Relaxed structures: Mg2MnI6

One point defect at a time was put into a sheet of Mg2MnI6: Mg vacancy; I vacancy; Mn vacancy. The perfect cell has 36 atoms. Its lattice was held, and the atoms relaxed.

A sheet of Mg2MnI6, spin-polarized, relaxed in r2SCAN:
36
Lattice="14.4651 0 0 -7.2325 12.5271 0 0 0 16.3665" pbc="T T F"
I 4.832 0 6.521
I 12.065 0 6.521
I 1.2 2.079 6.521
I 8.433 2.079 6.521
I -2.416 4.185 6.521
I 4.816 4.185 6.521
I 1.216 6.264 6.521
I 8.448 6.264 6.521
I -2.416 8.342 6.521
I 4.816 8.342 6.521
I -6.032 10.448 6.521
I 1.2 10.448 6.521
Mn 0 0 8.183
Mn 7.233 0 8.183
Mg 3.616 2.088 8.183
Mg 10.849 2.088 8.183
Mg 0 4.176 8.183
Mg 7.233 4.176 8.183
Mn -3.616 6.264 8.183
Mn 3.616 6.264 8.183
Mg 0 8.351 8.183
Mg 7.233 8.351 8.183
Mg -3.616 10.439 8.183
Mg 3.616 10.439 8.183
I 2.4 0 9.845
I 9.633 0 9.845
I -1.2 2.079 9.845
I 6.032 2.079 9.845
I 2.416 4.185 9.845
I 9.649 4.185 9.845
I -1.216 6.264 9.845
I 6.017 6.264 9.845
I -4.816 8.342 9.845
I 2.416 8.342 9.845
I -1.2 10.448 9.845
I 6.032 10.448 9.845

A sheet of Mg2MnI6, spin-polarized, relaxed in PBEsol:
36
Lattice="14.2187 0 0 -7.1093 12.3138 0 0 0 16.3665" pbc="T T F"
I 4.77 0 6.526
I 11.879 0 6.526
I 1.17 2.026 6.526
I 8.279 2.026 6.526
I -2.385 4.131 6.526
I 4.724 4.131 6.526
I 1.215 6.157 6.526
I 8.324 6.157 6.526
I -2.385 8.183 6.526
I 4.724 8.183 6.526
I -5.94 10.288 6.526
I 1.17 10.288 6.526
Mn 0 0 8.183
Mn 7.109 0 8.183
Mg 3.555 2.052 8.183
Mg 10.664 2.052 8.183
Mg 0 4.105 8.183
Mg 7.109 4.105 8.183
Mn -3.555 6.157 8.183
Mn 3.555 6.157 8.183
Mg 0 8.209 8.183
Mg 7.109 8.209 8.183
Mg -3.555 10.261 8.183
Mg 3.555 10.261 8.183
I 2.34 0 9.84
I 9.449 0 9.84
I -1.17 2.026 9.84
I 5.94 2.026 9.84
I 2.385 4.131 9.84
I 9.494 4.131 9.84
I -1.215 6.157 9.84
I 5.894 6.157 9.84
I -4.724 8.183 9.84
I 2.385 8.183 9.84
I -1.17 10.288 9.84
I 5.94 10.288 9.84

A neutral Mg vacancy in a sheet of Mg2MnI6, 36-atom cell, spin-polarized, relaxed in r2SCAN:
35
Lattice="14.4651 0 0 -7.2325 12.5271 0 0 0 16.3665" pbc="T T F"
I 4.842 0.018 6.524
I 8.443 2.061 6.524
I 4.855 4.167 6.484
I -2.419 8.385 6.484
I 1.18 10.448 6.524
I 4.797 12.503 6.484
I 1.172 1.935 6.57
I 11.938 4.281 6.57
I 1.354 6.311 6.57
I 8.516 6.276 6.575
I 4.793 8.277 6.575
I 8.388 10.501 6.575
Mn 7.233 0 8.183
Mn 0 0.062 8.183
Mg 3.558 2.121 8.183
Mg 10.907 2.121 8.183
Mg 7.233 4.1 8.183
Mn -3.563 6.233 8.183
Mn 3.563 6.233 8.183
Mg 0 8.284 8.183
Mg 7.233 8.351 8.183
Mg -3.551 10.477 8.183
Mg 3.551 10.477 8.183
I 9.623 0.018 9.842
I 13.293 1.935 9.797
I 6.022 2.061 9.842
I 2.527 4.281 9.797
I -1.354 6.311 9.797
I 5.949 6.276 9.791
I 9.672 8.277 9.791
I -1.18 10.448 9.842
I 6.077 10.501 9.791
I 9.61 4.167 9.882
I 2.419 8.385 9.882
I -4.797 12.503 9.882

A neutral Mg vacancy in a sheet of Mg2MnI6, 36-atom cell, spin-polarized, relaxed in PBEsol:
35
Lattice="14.2187 0 0 -7.1093 12.3138 0 0 0 16.3665" pbc="T T F"
I 4.778 0.022 6.531
I 8.294 2.008 6.531
I 4.765 4.11 6.488
I -2.387 8.229 6.488
I 1.147 10.284 6.531
I 4.731 12.289 6.488
I 1.128 1.899 6.589
I 11.745 4.231 6.589
I 1.346 6.184 6.589
I 8.408 6.168 6.592
I 4.692 8.105 6.592
I 8.228 10.354 6.592
Mn 7.109 0 8.183
Mn 0 0.072 8.183
Mg 3.502 2.083 8.183
Mg 10.717 2.083 8.183
Mg 7.109 4.039 8.183
Mn -3.492 6.121 8.183
Mn 3.492 6.121 8.183
Mg 0 8.148 8.183
Mg 7.109 8.209 8.183
Mg -3.498 10.294 8.183
Mg 3.498 10.294 8.183
I 9.441 0.022 9.836
I 13.091 1.899 9.778
I 5.925 2.008 9.836
I 2.474 4.231 9.778
I -1.346 6.184 9.778
I 5.811 6.168 9.775
I 9.526 8.105 9.775
I -1.147 10.284 9.836
I 5.991 10.354 9.775
I 9.454 4.11 9.878
I 2.387 8.229 9.878
I -4.731 12.289 9.878

A neutral I vacancy in a sheet of Mg2MnI6, 36-atom cell, spin-polarized, relaxed in r2SCAN:
35
Lattice="14.4651 0 0 -7.2325 12.5271 0 0 0 16.3665" pbc="T T F"
I 11.899 0 6.406
I 4.903 4.317 6.402
I -2.329 8.21 6.402
I 8.392 2.098 6.548
I 12.062 4.138 6.548
I 4.83 8.389 6.548
I 1.159 10.429 6.548
I 4.732 0 6.649
I 1.252 6.227 6.553
I 8.484 6.301 6.553
I 1.235 2.01 6.664
I -5.997 10.517 6.664
Mn 14.149 0 8.01
Mg 3.762 2.371 8.001
Mg -3.47 10.156 8.001
Mn 7.243 0 8.21
Mg 10.819 2.087 8.2
Mg -0.003 4.166 8.226
Mg 7.267 4.213 8.197
Mn 10.863 6.218 8.201
Mn 3.63 6.309 8.201
Mg 0.035 8.314 8.197
Mg 7.23 8.361 8.226
Mg 3.586 10.44 8.2
I 13.28 2.025 9.839
I 5.966 2.09 9.831
I 2.46 4.14 9.847
I -4.772 8.387 9.847
I -1.267 10.437 9.831
I 6.047 10.502 9.839
I 9.63 0 9.864
I 9.646 4.176 9.88
I -1.208 6.256 9.856
I 6.025 6.271 9.856
I 2.414 8.351 9.88

A neutral I vacancy in a sheet of Mg2MnI6, 36-atom cell, spin-polarized, relaxed in PBEsol:
35
Lattice="14.2187 0 0 -7.1093 12.3138 0 0 0 16.3665" pbc="T T F"
I 11.719 0 6.414
I 4.815 4.266 6.412
I -2.294 8.048 6.412
I 4.684 0 6.649
I 8.24 2.039 6.551
I 11.845 4.084 6.552
I 1.249 6.122 6.554
I 8.358 6.191 6.554
I 4.736 8.229 6.552
I 1.13 10.275 6.551
I 1.201 1.96 6.667
I -5.909 10.354 6.667
Mn 13.904 0 8.009
Mg 3.699 2.325 8.016
Mg -3.411 9.988 8.016
Mn 7.117 0 8.206
Mg 10.632 2.055 8.202
Mg -0.006 4.107 8.222
Mg 7.14 4.138 8.196
Mn 10.678 6.116 8.199
Mn 3.569 6.198 8.199
Mg 0.03 8.176 8.196
Mg 7.103 8.206 8.222
Mg 3.522 10.259 8.202
I 5.88 2.036 9.831
I 13.067 1.97 9.829
I 2.42 4.09 9.842
I -4.69 8.223 9.842
I -1.23 10.278 9.831
I 5.957 10.343 9.829
I 9.44 0 9.852
I 9.493 4.127 9.871
I -1.211 6.154 9.854
I 5.899 6.16 9.854
I 2.384 8.187 9.871

A neutral Mn vacancy in a sheet of Mg2MnI6, 36-atom cell, spin-polarized, relaxed in r2SCAN:
35
Lattice="14.4651 0 0 -7.2325 12.5271 0 0 0 16.3665" pbc="T T F"
I 4.903 0 6.52
I 11.967 0 6.477
I 8.421 2.066 6.544
I 1.249 2.164 6.477
I -2.451 4.246 6.52
I 4.812 4.201 6.544
I 1.233 6.268 6.544
I 8.465 6.259 6.544
I -2.421 8.326 6.544
I 4.781 8.281 6.52
I -5.983 10.364 6.477
I 1.188 10.461 6.544
Mn 7.233 0 8.183
Mg 3.507 2.025 8.183
Mg 10.958 2.025 8.183
Mg 0 4.05 8.183
Mg 7.233 4.176 8.183
Mn -3.616 6.264 8.183
Mn 3.616 6.264 8.183
Mg 0 8.351 8.183
Mg 7.233 8.477 8.183
Mg -3.725 10.502 8.183
Mg 3.725 10.502 8.183
I 9.562 0 9.846
I 6.044 2.066 9.822
I 2.451 4.246 9.846
I 9.653 4.201 9.822
I -1.233 6.268 9.822
I 6 6.259 9.822
I -4.781 8.281 9.846
I 2.421 8.326 9.822
I -1.188 10.461 9.822
I 2.498 0 9.89
I -1.249 2.164 9.89
I 5.983 10.364 9.89

A neutral Mn vacancy in a sheet of Mg2MnI6, 36-atom cell, spin-polarized, relaxed in PBEsol:
35
Lattice="14.2187 0 0 -7.1093 12.3138 0 0 0 16.3665" pbc="T T F"
I 11.776 0 6.441
I 1.221 2.116 6.441
I -5.888 10.198 6.441
I 4.865 0 6.535
I -2.432 4.213 6.535
I 4.677 8.101 6.535
I 8.266 1.995 6.576
I 4.704 4.158 6.576
I 1.249 6.153 6.576
I 8.358 6.161 6.576
I -2.405 8.156 6.576
I 1.156 10.319 6.576
Mn 7.109 0 8.183
Mg 3.397 1.961 8.183
Mg 10.821 1.961 8.183
Mg 0 3.923 8.183
Mg 7.109 4.105 8.183
Mn -3.555 6.157 8.183
Mn 3.555 6.157 8.183
Mg 0 8.209 8.183
Mg 7.109 8.391 8.183
Mg -3.712 10.352 8.183
Mg 3.712 10.352 8.183
I 9.354 0 9.831
I 5.953 1.995 9.791
I 2.432 4.213 9.831
I 9.515 4.158 9.791
I -1.249 6.153 9.791
I 5.86 6.161 9.791
I -4.677 8.101 9.831
I 2.405 8.156 9.791
I -1.156 10.319 9.791
I 2.443 0 9.925
I -1.221 2.116 9.925
I 5.888 10.198 9.925
